Relaxed structures: CdSnH3F3

In CdSnH3F3, every Sn atom was replaced by Si, Ti, Ge or Pb. Each began in the structure of CdSnH3F3, and the atoms and the lattice relaxed within its symmetry.

CdGeH3F3 (Pmmm), held on the lattice of CdSnH3F3, relaxed in PBEsol (GPAW):
{"group": "Pmmm", "cell": {"a": 3.709, "b": 4.086, "c": 8.823}, "sites": [["Cd", "1c", 0, 0, 0.5], ["F", "1e", 0, 0.5, 0], ["F", "2q", 0, 0, 0.2081], ["Ge", "1a", 0, 0, 0], ["H", "1b", 0.5, 0, 0], ["H", "1d", 0.5, 0, 0.5], ["H", "1g", 0, 0.5, 0.5]]}
